Trigonal Cs4Cu6Te5 from first principles

The starting structure is that of Cs4Au6S5 (P31m), with S replaced by Te and Au replaced by Cu.

Structure relaxed by PBE in the program VASP.

Computing times, on virtual CPUs of a shared server
Method | k-points | One run
PBE (VASP) | 3×3×4 | 3.6 min on 4 CPUs
One run is the wall time to compute the 15-atom cell from scratch, at fixed geometry with those k-points, plus any analysis of its bands, orbitals and charges, which differs between methods.

Spin-orbit coupling is left out of the properties listed below, though the crystal holds Te.

data_Cs4Cu6Te5
_symmetry_space_group_name_H-M 'P31m'
_symmetry_Int_Tables_number 157
_cell_length_a 10.694
_cell_length_b 10.694
_cell_length_c 6.246
_cell_angle_alpha 90
_cell_angle_beta 90
_cell_angle_gamma 120
loop_
_atom_site_label
_atom_site_fract_x
_atom_site_fract_y
_atom_site_fract_z
Cu1 0.1502 0.4596 0.92
Te1 0.3333 0.6667 0.1305
Te2 0 0.252 0.689
Cs1 0 0 0.1333
Cs2 0 0.5988 0.4837

Band gap (eV): PBE gives 1.89
Formation energy (eV/atom): PBE gives −0.433
Volume per atom (Å³): PBE gives 41.24
Harmonic-mean electron mass (m_e): PBE gives 0.510
Harmonic-mean hole mass (m_e): PBE gives 1.76

In PBE the gap is indirect; the valence edge is mainly Cu d and Te p; the conduction edge is mainly Cu d and Te s. The machine-learned potential MACE-MPA-0 has no result, as it relaxes the parent to another structure.